Sr3GaPO7 (P63mc)

Sr3GaPO7 was built from Ba3BPO7 (P63mc) by replacing B by Ga, then replacing Ba by Sr.

Method
Structure relaxed by PBE in the program VASP. Also run on that structure: the hybrid PBE0@PBE (GPAW). Relaxed separately: the machine-learned potential MACE-MPA-0.

Computing times, on virtual CPUs of a shared server
Method | k-points | One run
PBE (VASP) | 4×4×2 | not given
r2SCAN (VASP) | 4×4×2 | not given
PBE0@PBE (GPAW) | 2×2×1 | 2.5 min on 6 CPUs
MACE-MPA-0 | n/a | 1 s on 1 CPU
One run is the wall time to compute the 24-atom cell from scratch, at fixed geometry with those k-points, plus any analysis of its bands, orbitals and charges, which differs between methods.

A machine-learned potential finds that this structure, once disturbed, distorts and gains at least 69 meV per atom. The formation energy's elemental references include orthorhombic P.

Structure
Hexagonal, P63mc (No. 186), with a = 5.817 Å, c = 13.615 Å
Ga 2b (2/3, 1/3, 0.2320)
O 6c (0.0178, 0.5089, 0.2416), 2a (0, 0, 0.3840), 6c (0.2910, 0.1455, 0.0369)
P 2a (0, 0, 0.4964)
Sr 2a (0, 0, 0.2166), 2b (1/3, 2/3, 0.3837), 2b (1/3, 2/3, 0.1052)

Ga has 3 O at 1.77 Å; P has 4 O at 1.53 to 1.57 Å.

Stability
At 0 K, MACE-MPA-0 finds it unstable, with imaginary vibration at the zone centre (down to 157i cm⁻¹).

Properties
Property | Method and value
Band gap (eV) | PBE gives 3.03, PBE0@PBE gives 5.37
Formation energy (eV/atom) | PBE gives −2.562, MACE-MPA-0 gives −2.710
Volume per atom (Å³) | PBE gives 16.63, MACE-MPA-0 gives 16.57
Harmonic-mean electron mass (m_e) | PBE gives 0.459
Harmonic-mean hole mass (m_e) | PBE gives 3.21

In PBE the gap is direct; the valence edge is mainly O p. In Quantum ESPRESSO, PBE gives a harmonic-mean hole mass of 3.50 m_e. r2SCAN in the program VASP disagrees on the harmonic-mean hole mass, giving 7.00 m_e.